Relaxed structures: YTe

In YTe, every Te atom was replaced by P, S or Se. Each began in the structure of YTe, and the atoms and the lattice relaxed within its symmetry.

YTe (Fm-3m), unstable to distortion according to a learned potential, relaxed in LAK (VASP):
{"group": "Fm-3m", "cell": {"a": 6.249}, "sites": [["Te", "4b", 0, 0, 0.5], ["Y", "4a", 0, 0, 0]]}

YP (Fm-3m), relaxed in LAK (VASP):
{"group": "Fm-3m", "cell": {"a": 5.731}, "sites": [["P", "4b", 0, 0, 0.5], ["Y", "4a", 0, 0, 0]]}

YS (Fm-3m), relaxed in LAK (VASP):
{"group": "Fm-3m", "cell": {"a": 5.584}, "sites": [["S", "4b", 0, 0, 0.5], ["Y", "4a", 0, 0, 0]]}

YSe (Fm-3m), relaxed in LAK (VASP):
{"group": "Fm-3m", "cell": {"a": 5.83}, "sites": [["Se", "4b", 0, 0, 0.5], ["Y", "4a", 0, 0, 0]]}

YSe (Fm-3m), held on the lattice of YTe, relaxed in r2SCAN (VASP):
{"group": "Fm-3m", "cell": {"a": 6.165}, "sites": [["Se", "4b", 0, 0, 0.5], ["Y", "4a", 0, 0, 0]]}

YSe (Fm-3m), held on the lattice of YTe, relaxed in PBEsol (Quantum ESPRESSO):
{"group": "Fm-3m", "cell": {"a": 6.075}, "sites": [["Se", "4b", 0, 0, 0.5], ["Y", "4a", 0, 0, 0]]}

YSe (Fm-3m), held on the lattice of YTe, relaxed in LDA (GPAW):
{"group": "Fm-3m", "cell": {"a": 6.019}, "sites": [["Se", "4b", 0, 0, 0.5], ["Y", "4a", 0, 0, 0]]}

YSe (Fm-3m), held on the lattice of YTe, relaxed in LAK (VASP):
{"group": "Fm-3m", "cell": {"a": 6.249}, "sites": [["Se", "4b", 0, 0, 0.5], ["Y", "4a", 0, 0, 0]]}
